Relaxed structures: HfS2

Hydrostatic pressure was applied to HfS2. The atoms and the lattice relaxed at each pressure.

HfS2 (P-3m1), relaxed in r2SCAN+rVV10 (VASP):
{"group": "P-3m1", "cell": {"a": 3.624, "c": 5.872}, "sites": [["Hf", "1a", 0, 0, 0], ["S", "2d", "1/3", "2/3", 0.2444]]}

HfS2 (P-3m1), at 1 GPa, relaxed in r2SCAN+D3(BJ) (VASP):
{"group": "P-3m1", "cell": {"a": 3.605, "c": 5.748}, "sites": [["Hf", "1a", 0, 0, 0], ["S", "2d", "1/3", "2/3", 0.2497]]}

HfS2 (P-3m1), at 1 GPa, relaxed in rev-vdW-DF2 (VASP):
{"group": "P-3m1", "cell": {"a": 3.597, "c": 5.716}, "sites": [["Hf", "1a", 0, 0, 0], ["S", "2d", "1/3", "2/3", 0.2548]]}

HfS2 (P-3m1), at 1 GPa, relaxed in LDA (GPAW):
{"group": "P-3m1", "cell": {"a": 3.541, "c": 5.576}, "sites": [["Hf", "1a", 0, 0, 0], ["S", "2d", "1/3", "2/3", 0.2601]]}

HfS2 (P-3m1), at 1 GPa, relaxed in r2SCAN+rVV10 (VASP):
{"group": "P-3m1", "cell": {"a": 3.609, "c": 5.755}, "sites": [["Hf", "1a", 0, 0, 0], ["S", "2d", "1/3", "2/3", 0.2498]]}

HfS2 (P-3m1), at 2 GPa, relaxed in r2SCAN+D3(BJ) (VASP):
{"group": "P-3m1", "cell": {"a": 3.591, "c": 5.664}, "sites": [["Hf", "1a", 0, 0, 0], ["S", "2d", "1/3", "2/3", 0.2538]]}

HfS2 (P-3m1), at 2 GPa, relaxed in rev-vdW-DF2 (VASP):
{"group": "P-3m1", "cell": {"a": 3.582, "c": 5.638}, "sites": [["Hf", "1a", 0, 0, 0], ["S", "2d", "1/3", "2/3", 0.2588]]}

HfS2 (P-3m1), at 2 GPa, relaxed in LDA (GPAW):
{"group": "P-3m1", "cell": {"a": 3.526, "c": 5.511}, "sites": [["Hf", "1a", 0, 0, 0], ["S", "2d", "1/3", "2/3", 0.2638]]}

HfS2 (P-3m1), at 2 GPa, relaxed in r2SCAN+rVV10 (VASP):
{"group": "P-3m1", "cell": {"a": 3.595, "c": 5.672}, "sites": [["Hf", "1a", 0, 0, 0], ["S", "2d", "1/3", "2/3", 0.2538]]}

HfS2 (P-3m1), at 4 GPa, relaxed in r2SCAN+D3(BJ) (VASP):
{"group": "P-3m1", "cell": {"a": 3.565, "c": 5.545}, "sites": [["Hf", "1a", 0, 0, 0], ["S", "2d", "1/3", "2/3", 0.2599]]}

HfS2 (P-3m1), at 4 GPa, relaxed in rev-vdW-DF2 (VASP):
{"group": "P-3m1", "cell": {"a": 3.555, "c": 5.527}, "sites": [["Hf", "1a", 0, 0, 0], ["S", "2d", "1/3", "2/3", 0.2649]]}

HfS2 (P-3m1), at 4 GPa, relaxed in LDA (GPAW):
{"group": "P-3m1", "cell": {"a": 3.499, "c": 5.417}, "sites": [["Hf", "1a", 0, 0, 0], ["S", "2d", "1/3", "2/3", 0.2695]]}

HfS2 (P-3m1), at 4 GPa, relaxed in r2SCAN+rVV10 (VASP):
{"group": "P-3m1", "cell": {"a": 3.57, "c": 5.553}, "sites": [["Hf", "1a", 0, 0, 0], ["S", "2d", "1/3", "2/3", 0.2599]]}
